Computed properties of SbInSe2Te (R3m)

SbInSe2Te was derived from SbGaSe2Te (R3m; itself made from Sb2Se2Te by substitution) by replacing Ga by In.

Method
PBE+D3(BJ): plane-wave DFT, gave the structure
r2SCAN0: hybrid DFT, at the PBE+D3(BJ) geometry
SevenNet-0+D3(BJ): machine-learned potential, relaxed for itself
r2SCAN+D3(BJ)-ATM: meta-GGA DFT, at the PBE+D3(BJ) geometry

Computing times, on virtual CPUs of a shared Intel Xeon (Granite Rapids) server
Method | k-points | One run
PBE+D3(BJ) | 7×7×7 | 72 s on 1 CPU
r2SCAN+D3(BJ)-ATM | 7×7×7 | 55 s on 1 CPU
r2SCAN0 | 4×4×4 | 5.3 min on 1 CPU
SevenNet-0+D3(BJ) | n/a | under 1 s on 1 CPU
One run is the wall time to compute the 5-atom cell from scratch, at fixed geometry with those k-points, plus any analysis of its bands, orbitals and charges, which differs between methods.

The r2SCAN0 k-mesh misses a band edge, which was reached by a step of 0.20 eV along the PBE+D3(BJ) bands. Spin-orbit coupling is left out of the properties listed below, though the crystal holds Te.

Structure
The crystal is trigonal (R3m). Its primitive cell in POSCAR format:
SbInSe2Te
1.0
2.0605 1.1896 9.3506
-2.0605 1.1896 9.3506
0 -2.3793 9.3506
In Se Sb Te
1 2 1 1
Direct
0.4019 0.4019 0.4019
0.0067 0.0067 0.0067
0.2213 0.2213 0.2213
0.608 0.608 0.608
0.7911 0.7911 0.7911

In has 3 Se at 2.94 and 3 Te at 2.85 Å; Sb has 6 Se at 2.81 to 3.00 Å.

Stability
At 0 K, PBE+D3(BJ) finds no imaginary vibration at the zone centre.

Properties
Property | Method and value
Band gap (eV) | PBE+D3(BJ) gives 0.13, r2SCAN0 gives 0.92, r2SCAN+D3(BJ)-ATM gives 0.25
Formation energy (eV/atom) | PBE+D3(BJ) gives −0.285, SevenNet-0+D3(BJ) gives −0.335
Volume per atom (Å³) | PBE+D3(BJ) gives 27.50, SevenNet-0+D3(BJ) gives 27.31
Bulk modulus (GPa) | SevenNet-0+D3(BJ) gives 42
Highest TO phonon at Γ (cm⁻¹) | PBE+D3(BJ) gives 186, SevenNet-0+D3(BJ) gives 181